Relaxed structures: PbI2

A second layer was laid on a sheet of PbI2, in different stackings. The atoms and the in-plane lattice relaxed, and the threefold axis kept the layers from sliding.

A sheet of PbI2, relaxed in PBE+D3(BJ) (GPAW):
3
Lattice="4.5455 0 0 -2.2727 3.9365 0 0 0 16.7784" pbc="T T F"
I 2.273 1.312 6.483
Pb 0 0 8.389
I 0 2.624 10.296

A sheet of PbI2, two layers, parallel, I over I, relaxed in PBE+D3(BJ) (GPAW):
6
Lattice="4.5354 0 0 -2.2677 3.9278 0 0 0 24.3258" pbc="T T F"
I 0 0 6.312
Pb 0 2.619 8.223
I 2.268 1.309 10.132
I 2.268 1.309 14.194
Pb 0 0 16.103
I 0 2.619 18.013

A sheet of PbI2, two layers, parallel, I over a deeper I, relaxed in PBE+D3(BJ) (GPAW):
6
Lattice="4.549 0 0 -2.2745 3.9396 0 0 0 23.6258" pbc="T T F"
I 0 0 6.406
Pb 0 2.626 8.308
I 2.275 1.313 10.205
I 0 0 13.421
Pb 0 2.626 15.317
I 2.275 1.313 17.22

A sheet of PbI2, two layers, turned 180°, I over I, relaxed in PBE+D3(BJ) (GPAW):
6
Lattice="4.536 0 0 -2.268 3.9283 0 0 0 24.3258" pbc="T T F"
I 0 0 6.31
Pb 0 2.619 8.22
I 2.268 1.309 10.128
I 2.268 1.309 14.197
Pb 0 2.619 16.106
I 0 0 18.016

A sheet of PbI2, two layers, turned 180°, I over a deeper I, relaxed in PBE+D3(BJ) (GPAW):
6
Lattice="4.5469 0 0 -2.2735 3.9377 0 0 0 23.6258" pbc="T T F"
I 0 0 6.39
Pb 0 2.625 8.294
I 2.273 1.313 10.191
I 0 0 13.434
Pb 2.273 1.313 15.332
I 0 2.625 17.236
